Computed properties of Ta5VN6 (P-62m)

This crystal was modelled from Ta5NbN6 (P-62m; itself made from TaN by substitution) by replacing Nb by V.

How was it computed?
VASP relaxed the cell in r2SCAN, with PBE PAW potentials (N, V_sv, Ta_pv), a 520 eV cutoff, Gaussian smearing of 0.1 eV. A copy was also relaxed with the machine-learned potential SevenNet-l3i5.

Computing times, on virtual CPUs of a shared AMD EPYC server
Method | k-points | One run
r2SCAN (VASP) | 7×7×5 | not given
r2SCAN (GPAW) | 7×7×5 | 6.1 min on 8 CPUs
rSCAN (VASP) | 7×7×5 | not given
SevenNet-l3i5 | n/a | 1.1 s on 1 CPU
One run is the wall time to compute the 12-atom cell from scratch, at fixed geometry with those k-points, plus any analysis of its bands, orbitals and charges, which differs between methods.

The density of states is a broadened average over interpolated bands, and can be 20% or more from the value at the Fermi level itself.

Where are the atoms?
The crystal is hexagonal, P-62m (No. 189), with a = 5.164 Å, c = 5.787 Å. Its sites are N 3f (0, 0.3913, 0), 3g (0, 0.3789, 1/2); V 1b (0, 0, 1/2); Ta 1a (0, 0, 0), 4h (1/3, 2/3, 0.253).

What does the calculation predict?
Property | r2SCAN | SevenNet-l3i5
Formation energy (eV/atom) | −1.340 | −1.186
Volume per atom (Å³) | 11.14 | 11.33
Bulk modulus (GPa) | n/a | 317
Density of states within 0.4 eV of E_F (states/eV per atom) | 0.14 | n/a

It has no band gap in r2SCAN, and the states at the Fermi level are mainly V d and Ta d.

What is known of its stability?
At 0 K, SevenNet-l3i5 finds no imaginary vibration in a supercell of 48 atoms.